Relaxed structures: TiPtCu2

In TiPtCu2, a fraction x of the Cu atoms was replaced by Co. Every composition used one cell of 8 atoms with 4 of these sites, and the atoms and the lattice relaxed.

TiPtCu2 (P21/m), relaxed in r2SCAN:
{"group": "P2_1/m", "cell": {"a": 4.637, "b": 4.459, "c": 5.262, "beta": 90.51}, "sites": [["Cu", "2e", 0.1725, 0.75, 0.7202], ["Cu", "2e", 0.3351, 0.25, 0.5021], ["Pt", "2e", 0.3224, 0.25, 0.0055], ["Ti", "2e", 0.1549, 0.75, 0.2291]]}

TiPtCu2 (P21/m), relaxed in PBEsol:
{"group": "P2_1/m", "cell": {"a": 4.617, "b": 4.428, "c": 5.225, "beta": 90.23}, "sites": [["Cu", "2e", 0.172, 0.75, 0.7246], ["Cu", "2e", 0.3353, 0.25, 0.4996], ["Pt", "2e", 0.3232, 0.25, 0.0021], ["Ti", "2e", 0.1552, 0.75, 0.2332]]}

TiPtCu2 (P21/m), relaxed in HSE06:
{"group": "P2_1/m", "cell": {"a": 4.657, "b": 4.495, "c": 5.291, "beta": 91.52}, "sites": [["Cu", "2e", 0.1654, 0.75, 0.7117], ["Cu", "2e", 0.3363, 0.25, 0.512], ["Pt", "2e", 0.3266, 0.25, 0.0175], ["Ti", "2e", 0.1518, 0.75, 0.2101]]}

Ti2Pt2CoCu3 (Pm), relaxed in PBEsol:
{"group": "Pm", "cell": {"a": 4.687, "b": 4.334, "c": 5.139, "beta": 90.73}, "sites": [["Co", "1a", 0.1642, 0, 0.2755], ["Cu", "1a", 0.6559, 0, 0.4893], ["Cu", "1b", 0.3418, 0.5, 0.5078], ["Cu", "1b", 0.8238, 0.5, 0.7345], ["Pt", "1a", 0.6744, 0, 0.9906], ["Pt", "1b", 0.3265, 0.5, 0.0124], ["Ti", "1a", 0.1551, 0, 0.7457], ["Ti", "1b", 0.8583, 0.5, 0.2441]]}

Ti2Pt2CoCu3 (Pm), relaxed in HSE06:
{"group": "Pm", "cell": {"a": 4.737, "b": 4.374, "c": 5.153, "beta": 90.09}, "sites": [["Co", "1a", 0.1515, 0, 0.285], ["Cu", "1a", 0.6506, 0, 0.49], ["Cu", "1b", 0.3424, 0.5, 0.5063], ["Cu", "1b", 0.8268, 0.5, 0.7283], ["Pt", "1a", 0.676, 0, 0.9927], ["Pt", "1b", 0.3321, 0.5, 0.0099], ["Ti", "1a", 0.1539, 0, 0.7568], ["Ti", "1b", 0.8668, 0.5, 0.2311]]}

TiPtCoCu (P21/m), relaxed in PBEsol:
{"group": "P2_1/m", "cell": {"a": 4.717, "b": 4.264, "c": 5.094, "beta": 90.46}, "sites": [["Co", "2e", 0.1687, 0.25, 0.2731], ["Cu", "2e", 0.3473, 0.75, 0.5094], ["Pt", "2e", 0.328, 0.75, 0.012], ["Ti", "2e", 0.1459, 0.25, 0.7453]]}

TiPtCoCu (P21/m), relaxed in HSE06:
{"group": "P2_1/m", "cell": {"a": 4.883, "b": 4.23, "c": 5.095, "beta": 91.68}, "sites": [["Co", "2e", 0.1249, 0.75, 0.6863], ["Cu", "2e", 0.3649, 0.25, 0.4847], ["Pt", "2e", 0.3306, 0.25, 0.9778], ["Ti", "2e", 0.148, 0.75, 0.2229]]}

Ti2Pt2Co3Cu (Pm), spin-polarized, relaxed in PBEsol:
{"group": "Pm", "cell": {"a": 4.639, "b": 4.219, "c": 5.186, "beta": 91.61}, "sites": [["Co", "1a", 0.1848, 0, 0.2679], ["Co", "1a", 0.6618, 0, 0.4932], ["Co", "1b", 0.8202, 0.5, 0.7319], ["Cu", "1b", 0.3453, 0.5, 0.5063], ["Pt", "1a", 0.6749, 0, 0.9879], ["Pt", "1b", 0.3214, 0.5, 0.0107], ["Ti", "1a", 0.1466, 0, 0.736], ["Ti", "1b", 0.845, 0.5, 0.266]]}

TiPtCo2 (P21/m), spin-polarized, relaxed in PBEsol:
{"group": "P2_1/m", "cell": {"a": 4.593, "b": 4.179, "c": 5.235, "beta": 92.1}, "sites": [["Co", "2e", 0.1844, 0.25, 0.2707], ["Co", "2e", 0.3388, 0.75, 0.5076], ["Pt", "2e", 0.3201, 0.75, 0.0115], ["Ti", "2e", 0.1529, 0.25, 0.7288]]}
